Relaxed structures: TaZr2NbO8

Hydrostatic pressure was applied to TaZr2NbO8. The atoms and the lattice relaxed at each pressure.

TaZr2NbO8 (P-4m2), at 2.5 GPa, relaxed in PBEsol (VASP):
{"group": "P-4m2", "cell": {"a": 3.55, "c": 10.044}, "sites": [["Nb", "1c", 0.5, 0.5, 0.5], ["O", "2g", 0, 0.5, 0.1002], ["O", "2g", 0, 0.5, 0.3576], ["O", "2g", 0, 0.5, 0.6029], ["O", "2g", 0, 0.5, 0.8589], ["Ta", "1b", 0.5, 0.5, 0], ["Zr", "2e", 0, 0, 0.2528]]}

TaZr2NbO8 (P-4m2), at 5 GPa, relaxed in PBEsol (VASP):
{"group": "P-4m2", "cell": {"a": 3.54, "c": 9.986}, "sites": [["Nb", "1c", 0.5, 0.5, 0.5], ["O", "2g", 0, 0.5, 0.102], ["O", "2g", 0, 0.5, 0.3593], ["O", "2g", 0, 0.5, 0.6045], ["O", "2g", 0, 0.5, 0.8606], ["Ta", "1b", 0.5, 0.5, 0], ["Zr", "2e", 0, 0, 0.2527]]}

TaZr2NbO8 (P-4m2), at 7.5 GPa, relaxed in PBEsol (VASP):
{"group": "P-4m2", "cell": {"a": 3.531, "c": 9.929}, "sites": [["Nb", "1c", 0.5, 0.5, 0.5], ["O", "2g", 0, 0.5, 0.1041], ["O", "2g", 0, 0.5, 0.3613], ["O", "2g", 0, 0.5, 0.6064], ["O", "2g", 0, 0.5, 0.8627], ["Ta", "1b", 0.5, 0.5, 0], ["Zr", "2e", 0, 0, 0.2527]]}
